Computed properties of Ge3Sb2Se2Te4 (R3m)

The starting structure is that of Ge3Sb2Te6 (R3m), with 1/3 of the Te replaced by Se in one ordered arrangement.

The geometry is from r2SCAN+rVV10 (VASP, 500 eV cutoff) under symmetry constraints. Single-point runs followed with the hybrid HSE06 (VASP) and TPSS (VASP). Values from rev-vdW-DF2 (VASP) follow a separate relaxation.

Computing times, on virtual CPUs of a shared Intel Xeon server
Method | k-points | One run
r2SCAN+rVV10 (VASP) | 9×9×9 | 3.7 min on 16 CPUs
rev-vdW-DF2 (VASP) | 9×9×9 | 5.1 min on 12 CPUs
TPSS (VASP) | 9×9×9 | 29 min on 2 CPUs
OFR2 (VASP) | 9×9×9 | 3.9 min on 6 CPUs
HSE06 (VASP) | 8×8×8 | 5.8 h on 16 CPUs
One run is the wall time to compute the 11-atom cell from scratch, at fixed geometry with those k-points, plus any analysis of its bands, orbitals and charges, which differs between methods. HSE06 (VASP) takes its exact exchange from every second k-point along each axis.

Spin-orbit coupling is left out of the properties listed below, though the crystal holds Sb and Te. The density of states is a broadened average over interpolated bands, and can be 20% or more from the value at the Fermi level itself.

Property | Method and value
Band gap (eV) | r2SCAN+rVV10 gives 0.10, HSE06 gives 0.23, rev-vdW-DF2 gives 0.00, TPSS gives 0.00
Formation energy (eV/atom) | r2SCAN+rVV10 gives −0.086, rev-vdW-DF2 gives −0.119
Volume per atom (Å³) | r2SCAN+rVV10 gives 27.90, rev-vdW-DF2 gives 28.08
Density of states within 0.4 eV of E_F (states/eV per atom) | rev-vdW-DF2 gives 0.28, TPSS gives 0.22

The crystal is trigonal (R3m). Its primitive cell in fractional coordinates:
a, b, c = 4.111, 4.111, 21.104 Å; α, β, γ = 90°, 95.59°, 120°
Ge 0.9105 0.4553 0.3658
Ge 0.4592 0.7296 0.1889
Ge 0.2966 0.6483 0.9449
Se 0.0004 0.0002 0.0006
Se 0.7554 0.3777 0.1332
Sb 0.8365 0.9182 0.7547
Sb 0.3714 0.1857 0.557
Te 0.1033 0.5517 0.655
Te 0.56 0.28 0.8401
Te 0.1975 0.0988 0.2963
Te 0.6471 0.8235 0.4706